Relaxed structures: SmOCl

Biaxial strain was applied to SmOCl in the (110) plane. Positive strain is tensile. The atoms and the rest of the lattice relaxed, so that the only stress is the imposed one.

SmOCl (P4/nmm), -0.8% biaxial strain in the (110) plane, spin-polarized, relaxed in PBEsol:
{"group": "Cmme", "cell": {"a": 5.496, "b": 5.57, "c": 6.654}, "sites": [["Cl", "4g", 0, 0.25, 0.6294], ["O", "4a", 0.25, 0, 0], ["Sm", "4g", 0, 0.25, 0.1756]]}

SmOCl (P4/nmm), +0.8% biaxial strain in the (110) plane, spin-polarized, relaxed in PBEsol:
{"group": "Cmme", "cell": {"a": 5.511, "b": 5.585, "c": 6.761}, "sites": [["Cl", "4g", 0, 0.25, 0.369], ["O", "4a", 0.25, 0, 0], ["Sm", "4g", 0, 0.25, 0.8265]]}

SmOCl (P4/nmm), +1.6% biaxial strain in the (110) plane, spin-polarized, relaxed in PBEsol:
{"group": "Cmme", "cell": {"a": 5.484, "b": 5.629, "c": 6.815}, "sites": [["Cl", "4g", 0, 0.25, 0.3679], ["O", "4a", 0.25, 0, 0], ["Sm", "4g", 0, 0.25, 0.8277]]}

SmOCl (P4/nmm), +1.6% biaxial strain in the (110) plane, other dimensions held, spin-polarized, relaxed in PBEsol:
{"group": "Cmme", "cell": {"a": 5.541, "b": 5.629, "c": 6.815}, "sites": [["Cl", "4g", 0, 0.25, 0.3677], ["O", "4a", 0.25, 0, 0], ["Sm", "4g", 0, 0.25, 0.8287]]}
